Relaxed structures: In6As3SbP2

Films of In6As3SbP2 with (10-10) faces were cut to different thicknesses. Each has the bulk's composition, and bare surfaces. Indices refer to the conventional cell of the ordered crystal (P31m). On the hexagonal axes of the simpler crystal in which Sb and P aren't told apart, (10-10) is of the type {11-20}. The in-plane lattice was held at the bulk's, and all atoms relaxed.

The (10-10) surface of In6As3SbP2 (P31m), 6.4 Å film, relaxed in PBEsol:
12
Lattice="7.4362 0 0 0 7.0537 0 0 0 17.6069" pbc="T T F"
As 7.276 0.891 6.381
P 2.663 4.443 6.486
In 0.476 3.335 6.953
In 2.081 6.811 7.059
In 6.297 0.352 8.803
As 3.67 0.992 8.803
In 3.482 3.68 8.803
Sb 6.175 4.553 8.803
In 2.081 6.811 10.547
In 0.476 3.335 10.654
P 2.663 4.443 11.121
As 7.276 0.891 11.226

The (10-10) surface of In6As3SbP2 (P31m), 12.9 Å film, relaxed in PBEsol:
24
Lattice="7.4362 0 0 0 7.0537 0 0 0 24.0468" pbc="T T F"
As 7.314 0.838 6.361
P 2.622 4.4 6.497
In 0.477 3.257 7.036
In 2.059 6.741 7.169
In 6.233 0.245 8.698
In 3.518 3.595 8.742
As 3.674 0.941 8.813
Sb 6.177 4.483 8.833
As 0.026 0.946 10.95
P 2.489 4.465 10.925
In 2.493 7.038 10.993
In 0.098 3.589 11.136
In 3.816 3.589 12.911
As 3.744 0.946 13.097
P 6.207 4.465 13.122
In 6.211 7.038 13.054
As 7.392 0.941 15.234
Sb 2.459 4.483 15.214
In 2.515 0.245 15.349
In 7.236 3.595 15.304
In 5.777 6.741 16.878
In 4.195 3.257 17.011
P 6.34 4.4 17.55
As 3.596 0.838 17.686

The (10-10) surface of In6As3SbP2 (P31m), 19.3 Å film, relaxed in PBEsol:
36
Lattice="7.4362 0 0 0 7.0537 0 0 0 30.4868" pbc="T T F"
As 7.306 0.815 6.37
P 2.624 4.376 6.506
In 0.478 3.233 7.037
In 2.054 6.717 7.163
In 6.236 0.226 8.714
As 3.674 0.921 8.799
In 3.515 3.575 8.756
Sb 6.175 4.463 8.828
P 2.488 4.445 10.94
As 0.021 0.922 10.97
In 2.486 7.018 10.97
In 0.098 3.566 11.124
In 3.812 3.571 12.934
As 3.754 0.931 13.06
P 6.2 4.447 13.105
In 6.205 7.011 13.084
In 2.472 0.199 15.243
As 7.378 0.924 15.243
In 7.266 3.564 15.243
Sb 2.486 4.452 15.243
As 3.754 0.931 17.427
P 6.2 4.447 17.382
In 6.205 7.011 17.403
In 3.812 3.571 17.553
In 0.098 3.566 19.362
As 0.021 0.922 19.517
P 2.488 4.445 19.546
In 2.486 7.018 19.516
As 3.674 0.921 21.688
In 3.515 3.575 21.731
Sb 6.175 4.463 21.658
In 6.236 0.226 21.773
In 2.054 6.717 23.324
In 0.478 3.233 23.45
P 2.624 4.376 23.981
As 7.306 0.815 24.117
